Relaxed structures: Cs2AgInBr6

In Cs2AgInBr6 at 1.5 GPa, every Ag atom was replaced by Li, Cu or Au. Each began in the structure of Cs2AgInBr6, and the atoms and the lattice relaxed at 1.5 GPa within its symmetry.

Cs2LiInBr6 (Fm-3m), at 1.5 GPa, relaxed in PBEsol (GPAW):
{"group": "Fm-3m", "cell": {"a": 10.586}, "sites": [["Br", "24e", 0, 0, 0.2505], ["Cs", "8c", 0.25, 0.25, 0.25], ["In", "4a", 0, 0, 0], ["Li", "4b", 0, 0, 0.5]]}

Cs2CuInBr6 (Fm-3m), at 1.5 GPa, relaxed in PBEsol (GPAW):
{"group": "Fm-3m", "cell": {"a": 10.524}, "sites": [["Br", "24e", 0, 0, 0.2561], ["Cs", "8c", 0.25, 0.25, 0.25], ["Cu", "4b", 0, 0, 0.5], ["In", "4a", 0, 0, 0]]}

Cs2AuInBr6 (Fm-3m), at 1.5 GPa, relaxed in PBEsol (GPAW):
{"group": "Fm-3m", "cell": {"a": 10.778}, "sites": [["Au", "4b", 0, 0, 0.5], ["Br", "24e", 0, 0, 0.2492], ["Cs", "8c", 0.25, 0.25, 0.25], ["In", "4a", 0, 0, 0]]}
